Relaxed structures: MnCo3Se4

In MnCo3Se4, one Mn atom in 4 was replaced by Cr, Fe or Cu. All runs used one cell of 32 atoms, in which the atoms and the lattice relaxed.

MnCo3Se4 (P-43m), spin-polarized, relaxed in PBEsol (our DFT code):
{"group": "P-43m", "cell": {"a": 5.192}, "sites": [["Co", "3c", 0, 0.5, 0.5], ["Mn", "1b", 0.5, 0.5, 0.5], ["Se", "4e", 0.2432, 0.2432, 0.7568]]}

MnCo3Se4 (P-43m), spin-polarized, relaxed in optPBE-vdW (VASP):
{"group": "P-43m", "cell": {"a": 5.314}, "sites": [["Co", "3c", 0, 0.5, 0.5], ["Mn", "1b", 0.5, 0.5, 0.5], ["Se", "4e", 0.2441, 0.2441, 0.7559]]}

Cr substituting for Mn in MnCo3Se4 (P-43m), 1 in 4, spin-polarized, relaxed in PBEsol (our DFT code):
{"group": "I-43m", "cell": {"a": 10.406}, "sites": [["Co", "12d", 0, 0.25, 0.5], ["Co", "12e", 0, 0, 0.2501], ["Cr", "2a", 0, 0, 0], ["Mn", "6b", 0, 0, 0.5], ["Se", "8c", 0.129, 0.129, 0.129], ["Se", "24g", 0.1277, 0.3723, 0.3723]]}

Cr substituting for Mn in MnCo3Se4 (P-43m), 1 in 4, spin-polarized, relaxed in optPBE-vdW (VASP):
{"group": "I-43m", "cell": {"a": 10.658}, "sites": [["Co", "12d", 0, 0.25, 0.5], ["Co", "12e", 0, 0, 0.25], ["Cr", "2a", 0, 0, 0], ["Mn", "6b", 0, 0, 0.5], ["Se", "8c", 0.1281, 0.1281, 0.1281], ["Se", "24g", 0.127, 0.3727, 0.3727]]}

Fe substituting for Mn in MnCo3Se4 (P-43m), 1 in 4, spin-polarized, relaxed in PBEsol (our DFT code):
{"group": "I-43m", "cell": {"a": 10.393}, "sites": [["Co", "12d", 0, 0.25, 0.5], ["Co", "12e", 0, 0, 0.2496], ["Fe", "2a", 0, 0, 0], ["Mn", "6b", 0, 0, 0.5], ["Se", "8c", 0.1269, 0.1269, 0.1269], ["Se", "24g", 0.1278, 0.1278, 0.6279]]}

Fe substituting for Mn in MnCo3Se4 (P-43m), 1 in 4, spin-polarized, relaxed in optPBE-vdW (VASP):
{"group": "I-43m", "cell": {"a": 10.625}, "sites": [["Co", "12d", 0, 0.25, 0.5], ["Co", "12e", 0, 0, 0.2499], ["Fe", "2a", 0, 0, 0], ["Mn", "6b", 0, 0, 0.5], ["Se", "8c", 0.1267, 0.1267, 0.1267], ["Se", "24g", 0.1279, 0.1279, 0.628]]}

Cu substituting for Mn in MnCo3Se4 (P-43m), 1 in 4, spin-polarized, relaxed in PBEsol (our DFT code):
{"group": "I-43m", "cell": {"a": 10.339}, "sites": [["Co", "12d", 0, 0.25, 0.5], ["Co", "12e", 0, 0, 0.2396], ["Cu", "2a", 0, 0, 0], ["Mn", "6b", 0, 0, 0.5], ["Se", "8c", 0.1388, 0.1388, 0.1388], ["Se", "24g", 0.1255, 0.1255, 0.6292]]}

Cu substituting for Mn in MnCo3Se4 (P-43m), 1 in 4, spin-polarized, relaxed in optPBE-vdW (VASP):
{"group": "I-43m", "cell": {"a": 10.597}, "sites": [["Co", "12d", 0, 0.25, 0.5], ["Co", "12e", 0, 0, 0.2399], ["Cu", "2a", 0, 0, 0], ["Mn", "6b", 0, 0, 0.5], ["Se", "8c", 0.1378, 0.1378, 0.1378], ["Se", "24g", 0.1246, 0.1246, 0.628]]}
